Relaxed structures: TiSi3C4

Biaxial strain was applied to TiSi3C4 in the (0001) plane. Positive strain is tensile. Indices refer to the conventional cell of the ordered crystal (P3m1). The atoms and the rest of the lattice relaxed, so that the only stress is the imposed one.

TiSi3C4 (P3m1), relaxed in PBE (VASP):
{"group": "P3m1", "cell": {"a": 3.141, "c": 20.874}, "sites": [["C", "1a", 0, 0, 0.0047], ["C", "1a", 0, 0, 0.2466], ["C", "1a", 0, 0, 0.4874], ["C", "1a", 0, 0, 0.7632], ["C", "1b", "1/3", "2/3", 0.1253], ["C", "1b", "1/3", "2/3", 0.6252], ["C", "1c", "2/3", "1/3", 0.3669], ["C", "1c", "2/3", "1/3", 0.8834], ["Si", "1a", 0, 0, 0.096], ["Si", "1a", 0, 0, 0.3379], ["Si", "1a", 0, 0, 0.8537], ["Si", "1b", "1/3", "2/3", 0.2169], ["Si", "1c", "2/3", "1/3", 0.4591], ["Si", "1c", "2/3", "1/3", 0.9749], ["Ti", "1a", 0, 0, 0.5876], ["Ti", "1b", "1/3", "2/3", 0.7233]]}

TiSi3C4 (P3m1), -0.8% biaxial strain in the (0001) plane, relaxed in PBEsol (ABINIT):
{"group": "P3m1", "cell": {"a": 3.097, "c": 20.792}, "sites": [["C", "1a", 0, 0, 0.0047], ["C", "1a", 0, 0, 0.2468], ["C", "1a", 0, 0, 0.4878], ["C", "1a", 0, 0, 0.7631], ["C", "1b", "1/3", "2/3", 0.1254], ["C", "1b", "1/3", "2/3", 0.6253], ["C", "1c", "2/3", "1/3", 0.3672], ["C", "1c", "2/3", "1/3", 0.8834], ["Si", "1a", 0, 0, 0.0959], ["Si", "1a", 0, 0, 0.338], ["Si", "1a", 0, 0, 0.8534], ["Si", "1b", "1/3", "2/3", 0.2168], ["Si", "1c", "2/3", "1/3", 0.4592], ["Si", "1c", "2/3", "1/3", 0.9747], ["Ti", "1a", 0, 0, 0.5873], ["Ti", "1b", "1/3", "2/3", 0.7228]]}

TiSi3C4 (P3m1), -0.8% biaxial strain in the (0001) plane, relaxed in PBE (VASP):
{"group": "P3m1", "cell": {"a": 3.115, "c": 20.933}, "sites": [["C", "1a", 0, 0, 0.005], ["C", "1a", 0, 0, 0.2465], ["C", "1a", 0, 0, 0.4871], ["C", "1a", 0, 0, 0.7639], ["C", "1b", "1/3", "2/3", 0.1254], ["C", "1b", "1/3", "2/3", 0.6254], ["C", "1c", "2/3", "1/3", 0.3667], ["C", "1c", "2/3", "1/3", 0.8839], ["Si", "1a", 0, 0, 0.0959], ["Si", "1a", 0, 0, 0.3376], ["Si", "1a", 0, 0, 0.854], ["Si", "1b", "1/3", "2/3", 0.2167], ["Si", "1c", "2/3", "1/3", 0.4586], ["Si", "1c", "2/3", "1/3", 0.9751], ["Ti", "1a", 0, 0, 0.587], ["Ti", "1b", "1/3", "2/3", 0.7232]]}

TiSi3C4 (P3m1), +0.8% biaxial strain in the (0001) plane, relaxed in PBEsol (ABINIT):
{"group": "P3m1", "cell": {"a": 3.147, "c": 20.666}, "sites": [["C", "1a", 0, 0, 0.0042], ["C", "1a", 0, 0, 0.2469], ["C", "1a", 0, 0, 0.4884], ["C", "1a", 0, 0, 0.7616], ["C", "1b", "1/3", "2/3", 0.1252], ["C", "1b", "1/3", "2/3", 0.6248], ["C", "1c", "2/3", "1/3", 0.3676], ["C", "1c", "2/3", "1/3", 0.8824], ["Si", "1a", 0, 0, 0.096], ["Si", "1a", 0, 0, 0.3388], ["Si", "1a", 0, 0, 0.8527], ["Si", "1b", "1/3", "2/3", 0.2173], ["Si", "1c", "2/3", "1/3", 0.4603], ["Si", "1c", "2/3", "1/3", 0.9745], ["Ti", "1a", 0, 0, 0.5885], ["Ti", "1b", "1/3", "2/3", 0.7228]]}

TiSi3C4 (P3m1), +0.8% biaxial strain in the (0001) plane, relaxed in PBE (VASP):
{"group": "P3m1", "cell": {"a": 3.166, "c": 20.814}, "sites": [["C", "1a", 0, 0, 0.0044], ["C", "1a", 0, 0, 0.2467], ["C", "1a", 0, 0, 0.4878], ["C", "1a", 0, 0, 0.7625], ["C", "1b", "1/3", "2/3", 0.1252], ["C", "1b", "1/3", "2/3", 0.625], ["C", "1c", "2/3", "1/3", 0.3671], ["C", "1c", "2/3", "1/3", 0.8829], ["Si", "1a", 0, 0, 0.096], ["Si", "1a", 0, 0, 0.3383], ["Si", "1a", 0, 0, 0.8533], ["Si", "1b", "1/3", "2/3", 0.2171], ["Si", "1c", "2/3", "1/3", 0.4597], ["Si", "1c", "2/3", "1/3", 0.9748], ["Ti", "1a", 0, 0, 0.5881], ["Ti", "1b", "1/3", "2/3", 0.7233]]}

TiSi3C4 (P3m1), +1.6% biaxial strain in the (0001) plane, relaxed in PBEsol (ABINIT):
{"group": "P3m1", "cell": {"a": 3.172, "c": 20.602}, "sites": [["C", "1a", 0, 0, 0.0039], ["C", "1a", 0, 0, 0.247], ["C", "1a", 0, 0, 0.4888], ["C", "1a", 0, 0, 0.7609], ["C", "1b", "1/3", "2/3", 0.125], ["C", "1b", "1/3", "2/3", 0.6246], ["C", "1c", "2/3", "1/3", 0.3678], ["C", "1c", "2/3", "1/3", 0.8819], ["Si", "1a", 0, 0, 0.096], ["Si", "1a", 0, 0, 0.3392], ["Si", "1a", 0, 0, 0.8523], ["Si", "1b", "1/3", "2/3", 0.2175], ["Si", "1c", "2/3", "1/3", 0.4609], ["Si", "1c", "2/3", "1/3", 0.9743], ["Ti", "1a", 0, 0, 0.5891], ["Ti", "1b", "1/3", "2/3", 0.7229]]}

TiSi3C4 (P3m1), +1.6% biaxial strain in the (0001) plane, relaxed in PBE (VASP):
{"group": "P3m1", "cell": {"a": 3.191, "c": 20.754}, "sites": [["C", "1a", 0, 0, 0.0041], ["C", "1a", 0, 0, 0.2467], ["C", "1a", 0, 0, 0.4881], ["C", "1a", 0, 0, 0.7617], ["C", "1b", "1/3", "2/3", 0.1251], ["C", "1b", "1/3", "2/3", 0.6248], ["C", "1c", "2/3", "1/3", 0.3674], ["C", "1c", "2/3", "1/3", 0.8825], ["Si", "1a", 0, 0, 0.096], ["Si", "1a", 0, 0, 0.3387], ["Si", "1a", 0, 0, 0.8528], ["Si", "1b", "1/3", "2/3", 0.2173], ["Si", "1c", "2/3", "1/3", 0.4602], ["Si", "1c", "2/3", "1/3", 0.9746], ["Ti", "1a", 0, 0, 0.5888], ["Ti", "1b", "1/3", "2/3", 0.7233]]}
